Relaxed structures: Zr3Te2

One point defect at a time was put into Zr3Te2: Zr vacancy (13-fold site); Te vacancy. The perfect cell has 25 atoms. Its lattice was held, and the atoms relaxed.

Zr3Te2 (I4/mmm), relaxed in rVV10 (VASP):
{"group": "I4/mmm", "cell": {"a": 3.785, "c": 18.483}, "sites": [["Te", "4e", 0, 0, 0.1668], ["Zr", "2a", 0, 0, 0], ["Zr", "4e", 0, 0, 0.4041]]}

A neutral Zr vacancy (13-fold site) in Zr3Te2 (I4/mmm), 25-atom cell, relaxed in r2SCAN+D3(BJ) (our DFT code):
{"group": "I4", "cell": {"a": 8.379, "c": 18.083}, "sites": [["Te", "2a", 0, 0, 0.4356], ["Te", "2a", 0, 0, 0.769], ["Te", "8c", 0.0994, 0.7048, 0.2625], ["Te", "8c", 0.1023, 0.693, 0.9326], ["Zr", "2a", 0, 0, 0.602], ["Zr", "2a", 0, 0, 0.988], ["Zr", "8c", 0.096, 0.7003, 0.7005], ["Zr", "8c", 0.0968, 0.7221, 0.1004], ["Zr", "8c", 0.1026, 0.6991, 0.5062]]}

A neutral Zr vacancy (13-fold site) in Zr3Te2 (I4/mmm), 25-atom cell, relaxed in rVV10 (VASP):
{"group": "I4", "cell": {"a": 8.464, "c": 18.483}, "sites": [["Te", "2a", 0, 0, 0.4358], ["Te", "2a", 0, 0, 0.7685], ["Te", "8c", 0.0995, 0.7051, 0.2621], ["Te", "8c", 0.1026, 0.6939, 0.9329], ["Zr", "2a", 0, 0, 0.6019], ["Zr", "2a", 0, 0, 0.9916], ["Zr", "8c", 0.0955, 0.7003, 0.6979], ["Zr", "8c", 0.0975, 0.7201, 0.1004], ["Zr", "8c", 0.1023, 0.6986, 0.5082]]}

A neutral Te vacancy in Zr3Te2 (I4/mmm), 25-atom cell, relaxed in r2SCAN+D3(BJ) (our DFT code):
{"group": "I4", "cell": {"a": 8.379, "c": 18.083}, "sites": [["Te", "2a", 0, 0, 0.7687], ["Te", "8c", 0.0993, 0.7011, 0.2672], ["Te", "8c", 0.1027, 0.6958, 0.9333], ["Zr", "2a", 0, 0, 0.1972], ["Zr", "2a", 0, 0, 0.5997], ["Zr", "2a", 0, 0, 0.9991], ["Zr", "8c", 0.0972, 0.6992, 0.0997], ["Zr", "8c", 0.0987, 0.7087, 0.5027], ["Zr", "8c", 0.0993, 0.701, 0.6977]]}

A neutral Te vacancy in Zr3Te2 (I4/mmm), 25-atom cell, relaxed in rVV10 (VASP):
{"group": "I4", "cell": {"a": 8.464, "c": 18.483}, "sites": [["Te", "2a", 0, 0, 0.7689], ["Te", "8c", 0.099, 0.7009, 0.2667], ["Te", "8c", 0.1038, 0.6955, 0.9335], ["Zr", "2a", 0, 0, 0.0012], ["Zr", "2a", 0, 0, 0.1949], ["Zr", "2a", 0, 0, 0.6003], ["Zr", "8c", 0.0959, 0.6993, 0.0996], ["Zr", "8c", 0.0985, 0.7092, 0.5053], ["Zr", "8c", 0.0993, 0.7017, 0.6953]]}
